Tetragonal HfTiNbGa from first principles

This crystal was modelled from HfTiNbSn (P4mm) by replacing Sn by Ga.

Structure relaxed by r2SCAN in a DFT program. Relaxed separately: the hybrid HSE06, PBEsol and the machine-learned potential PET-MAD-S 1.6.

Computing times, on virtual CPUs of a shared AMD EPYC server
Method | k-points | One run
r2SCAN | 11×11×6 | 44 s on 1 CPU
PBEsol | 11×11×6 | 33 s on 1 CPU
r2SCAN+SOC | 11×11×6 | 92 s on 1 CPU
HSE06 | 9×9×5 | 39 s on 4 CPUs
PET-MAD-S 1.6 | n/a | under 1 s on 1 CPU
One run is the wall time to compute the 4-atom cell from scratch, at fixed geometry with those k-points, plus any analysis of its bands, orbitals and charges, which differs between methods.

The Fermi velocity is from interpolated bands, which at times puts it 10 to 20% too low. HSE06 tends to make a metal's bands too wide and its moments too large, so a GGA is often nearer to measurement. The density of states is a broadened average over interpolated bands, and can be 20% or more from the value at the Fermi level itself.

The crystal is tetragonal (P4mm). Its primitive cell in POSCAR format:
HfTiNbGa
1.0
-3.3653 0 0
0 -3.3653 0
0 0 6.3122
Ti Nb Ga Hf
1 1 1 1
Direct
0 0 0.4859
0.5 0.5 0.2507
0.5 0.5 0.7158
0 0 0.9844

At 0 K, PBEsol finds no imaginary vibration at the zone centre, though PET-MAD-S 1.6 finds almost no stiffness against one strain.

Property | r2SCAN | HSE06 | PBEsol | PET-MAD-S 1.6
Formation energy (eV/atom) | −0.278 | −0.257 | −0.280 | −0.249
Volume per atom (Å³) | 17.87 | 18.03 | 17.38 | 17.95
Bulk modulus (GPa) | 128 | 125 | 132 | n/a
Density of states at E_F (states/eV per atom) | 0.95 | 0.80 | 0.99 | n/a
Shear modulus (GPa) | 46 | 38 | 47 | n/a
Highest phonon at Γ (cm⁻¹) | n/a | 258 | 249 | 239
Mean Fermi velocity (10⁵ m/s) | 3.6 | 4.0 | 3.4 | n/a

It has no band gap in r2SCAN, and the states at the Fermi level are mainly Ti d, Nb d and Hf d. It has none in HSE06 either.